Relaxed structures: W2MoCrN4

Films of W2MoCrN4 with (010) faces were cut to different thicknesses. Each has the bulk's composition, and bare surfaces. Indices refer to the conventional cell of the ordered crystal (Cm). The in-plane lattice was held at the bulk's, and all atoms relaxed.

The (010) surface of W2MoCrN4 (Cm), 4.2 Å film, spin-polarized, relaxed in PBEsol:
24
Lattice="7.3888 -0.0017 0 -0.9993 7.331 0 0 0 15.8281" pbc="T T F"
W 2.682 1.015 6.631
N 4.724 1.208 6.56
N 2.566 3.001 6.575
W 5.989 4.701 6.631
N 0.546 4.8 6.581
Mo 3.785 6.48 6.649
N 5.868 6.677 6.587
Cr 0.619 2.82 6.847
W 6.329 0.878 7.914
N 1.034 1.104 7.914
Mo 4.226 2.72 7.914
N 6.301 3.03 7.914
W 2.095 4.554 7.914
N 4.243 4.82 7.914
Cr 0.036 6.42 7.914
N 2.045 6.684 7.914
Cr 0.619 2.82 8.981
W 2.682 1.015 9.197
W 5.989 4.701 9.197
N 0.546 4.8 9.247
Mo 3.785 6.48 9.179
N 5.868 6.677 9.241
N 4.724 1.208 9.268
N 2.566 3.001 9.254

The (010) surface of W2MoCrN4 (Cm), 5.7 Å film, spin-polarized, relaxed in PBEsol:
32
Lattice="7.3888 -0.0017 0 -0.9993 7.331 0 0 0 17.2422" pbc="T T F"
N 4.71 1.181 6.563
N 2.568 2.992 6.58
N 0.522 4.799 6.577
N 5.883 6.668 6.604
W 2.673 1.013 6.674
W 5.982 4.695 6.661
Mo 3.795 6.482 6.653
Cr 0.62 2.819 6.817
W 6.378 0.911 7.843
W 2.105 4.578 7.805
N 1.051 1.189 7.929
Mo 4.232 2.738 7.895
N 6.358 3.035 7.897
N 4.267 4.854 7.897
N 2.065 6.717 7.893
Cr 0.037 6.405 7.98
N 4.767 1.189 9.345
Cr 0.537 2.739 9.262
N 2.565 3.051 9.349
N 0.551 4.855 9.313
Mo 3.732 6.404 9.347
N 5.858 6.701 9.345
W 2.605 0.913 9.437
W 5.878 4.577 9.4
Cr 0.121 6.485 10.425
W 6.482 1.029 10.582
Mo 4.294 2.817 10.589
N 6.382 3.002 10.639
W 2.173 4.678 10.569
N 1.022 1.134 10.665
N 4.21 4.847 10.679
N 2.069 6.658 10.662

The (010) surface of W2MoCrN4 (Cm), 7.1 Å film, spin-polarized, relaxed in PBEsol:
40
Lattice="7.3888 -0.0017 0 -0.9993 7.331 0 0 0 18.6563" pbc="T T F"
W 2.676 1.013 6.637
N 4.725 1.188 6.555
N 2.574 2.995 6.584
W 5.99 4.71 6.629
N 0.526 4.79 6.581
Mo 3.797 6.488 6.615
N 5.897 6.679 6.601
Cr 0.613 2.807 6.788
W 2.091 4.568 7.833
W 6.369 0.902 7.862
N 1.05 1.173 7.928
Mo 4.243 2.743 7.883
N 6.359 3.04 7.911
N 4.254 4.868 7.898
N 2.08 6.699 7.898
Cr 0.035 6.438 8.015
W 2.588 0.896 9.328
N 4.791 1.206 9.328
Cr 0.546 2.736 9.328
N 2.598 3.066 9.328
W 5.879 4.578 9.328
N 0.572 4.868 9.328
Mo 3.72 6.398 9.328
N 5.865 6.746 9.328
Cr 0.035 6.438 10.642
N 1.05 1.173 10.728
N 6.359 3.04 10.745
W 6.369 0.902 10.795
Mo 4.243 2.743 10.773
W 2.091 4.568 10.824
N 4.254 4.868 10.759
N 2.08 6.699 10.758
Cr 0.613 2.807 11.868
W 2.676 1.013 12.019
W 5.99 4.71 12.028
Mo 3.797 6.488 12.041
N 4.725 1.188 12.101
N 2.574 2.995 12.073
N 0.526 4.79 12.076
N 5.897 6.679 12.055
